Crystal record: Fe2Co2Pt (R3m)

The starting structure is that of Co (Fm-3m), with 1/5 of the Co replaced by Pt and 2/5 of the Co replaced by Fe in one ordered arrangement.

We optimised the atoms and lattice with plane-wave r2SCAN in VASP, keeping the symmetry. For comparison we relaxed it with PBEsol (VASP) and the machine-learned potential MACE-MPA-0.

Computing times, on virtual CPUs of a shared Intel Xeon server
Method | k-points | One run
r2SCAN (VASP) | 16×16×16 | 5.3 min on 16 CPUs
PBEsol (VASP) | 16×16×16 | 3 min on 8 CPUs
MACE-MPA-0 | n/a | under 1 s on 1 CPU
One run is the wall time to compute the 5-atom cell from scratch, at fixed geometry with those k-points, plus any analysis of its bands, orbitals and charges, which differs between methods.

A machine-learned potential finds that this structure, once disturbed, distorts and gains at least 22 meV per atom. r2SCAN tends to overstate a metal's moments. The density of states is a broadened average over interpolated bands, and can be 20% or more from the value at the Fermi level itself. The spins were started parallel, and another order may lie lower.

The crystal is trigonal (R3m). Its primitive cell in extended XYZ format, in Å:
5
Lattice="-2.6556 0 0 1.3278 -2.2998 0 1.3278 0.7666 10.2241" pbc="T T T"
Fe 0 -1.533 4.175
Fe -1.328 -0.767 2.171
Co 1.328 -0.767 8.004
Co 0 0 6.104
Pt 0 -1.533 10.217

Property | r2SCAN | PBEsol | MACE-MPA-0
Formation energy (eV/atom) | −0.011 | 0.075 | 0.057
Spin moment per atom (μB) | 1.99 | 1.80 | n/a
Volume per atom (Å³) | 12.49 | 12.02 | 12.73
Bulk modulus (GPa) | n/a | n/a | 184
Density of states at E_F (states/eV per atom) | 0.80 | 1.12 | n/a

It has no band gap in r2SCAN, and the states at the Fermi level are mainly Co d and Fe d.

At 0 K, MACE-MPA-0 finds no imaginary vibration in a supercell of 80 atoms.